Crystal record: MoW5C3Si3 (P31m)

MoW5C3Si3 was derived from Mo2CSi (P-6m2; itself made from WC by substitution) by replacing 83.3% of the Mo by W in an ordered pattern.

Structure relaxed by PBEsol in the program GPAW. Relaxed separately: the machine-learned potential SevenNet-0.

Computing times, on virtual CPUs of a shared server
Method | k-points | One run
PBEsol (GPAW) | 7×7×5 | 7.1 min on 8 CPUs
SCAN (VASP) | 7×7×5 | not given
SevenNet-0 | n/a | under 1 s on 1 CPU
One run is the wall time to compute the 12-atom cell from scratch, at fixed geometry with those k-points, plus any analysis of its bands, orbitals and charges, which differs between methods.

The density of states is a broadened average over interpolated bands, and can be 20% or more from the value at the Fermi level itself. The formation energy's elemental references include diamond-cubic C.

{"space_group": "P31m (No. 157)", "abc_angstrom": [5.139, 5.139, 6.508], "angles": [90, 90, 120], "sites": [["C", "3c", 0, 0.6649, 0.5], ["Si", "3c", 0, 0.6685, 0.9989], ["W", "2b", 0.3333, 0.6667, 0.2863], ["W", "1a", 0, 0, 0.2878], ["W", "2b", 0.3333, 0.6667, 0.7138], ["Mo", "1a", 0, 0, 0.7152]]}

Formation energy (eV/atom): PBEsol gives −0.073, SevenNet-0 gives −0.187
Volume per atom (Å³): PBEsol gives 12.41, SevenNet-0 gives 12.82
Bulk modulus (GPa): SevenNet-0 gives 264
Density of states within 0.4 eV of E_F (states/eV per atom): PBEsol gives 0.40

It has no band gap in PBEsol, and the states at the Fermi level are mainly W d.

At 0 K, SevenNet-0 finds no imaginary vibration in a supercell of 48 atoms.